Monoclinic BiSbTe2Cl2 from first principles

This crystal was built from BiTeI (P3m1) by replacing 50% of the Bi by Sb in an ordered pattern, then replacing I by Cl.

How was it computed?
The geometry is from HSE06+D3 (VASP, 450 eV cutoff) under symmetry constraints. Single-point runs followed with GLLB-SC (GPAW). Values from r2SCAN+D3(BJ) (our DFT code) follow a separate relaxation.

Computing times, on virtual CPUs of a shared AMD EPYC server
Method | k-points | One run
HSE06+D3 (VASP) | 2×3×2 | not given
r2SCAN+D3(BJ) (our DFT code) | 4×6×4 | 63 s on 1 CPU
GLLB-SC (GPAW) | 4×6×4 | not given
RS-DDH (VASP) | 2×3×2 | not given
One run is the wall time to compute the 6-atom cell from scratch, at fixed geometry with those k-points, plus any analysis of its bands, orbitals and charges, which differs between methods. One run of RS-DDH (VASP) leaves out the run for its permittivity. Semilocal runs correct the energies, forces and stresses of HSE06+D3 (VASP) for a coarse k-mesh, and a single run's time leaves them out.

Spin-orbit coupling is left out of the properties listed below, though the crystal holds Bi, Sb and Te. HSE06+D3 (VASP): In tests on layered crystals, this functional mostly had a layer's own lattice within 1%, but put the layers 2 to 3% too far apart. The HSE06+D3 k-mesh is coarse, which can put its gap about 0.1 eV off.

Where are the atoms?
The crystal is monoclinic (Pm). Its primitive cell in POSCAR format:
BiSbTe2Cl2
1.0
-0.0051 -0.003 6.4119
2.096 -3.6304 0
6.3085 3.6422 -0.0073
Te Cl Sb Bi
2 2 1 1
Direct
0.2471 0.5 0.1596
0.2466 0 0.6737
0.7131 0 0.3421
0.7249 0.5 0.8256
0.9893 0 0.9967
0.9684 0.5 0.5024

What is known of its stability?
At 0 K, HSE06+D3 finds no imaginary vibration at the zone centre.

What does the calculation predict?
Property | Method and value
Band gap (eV) | HSE06+D3 gives 1.77, r2SCAN+D3(BJ) gives 1.38, GLLB-SC gives 2.10
Formation energy (eV/atom) | r2SCAN+D3(BJ) gives −0.632
Volume per atom (Å³) | HSE06+D3 gives 32.63, r2SCAN+D3(BJ) gives 32.26
Harmonic-mean electron mass (m_e) | r2SCAN+D3(BJ) gives 0.196, GLLB-SC gives 0.216
Harmonic-mean hole mass (m_e) | r2SCAN+D3(BJ) gives 1.28, GLLB-SC gives 0.96

In HSE06+D3 the conduction edge is mainly Sb p and Bi p.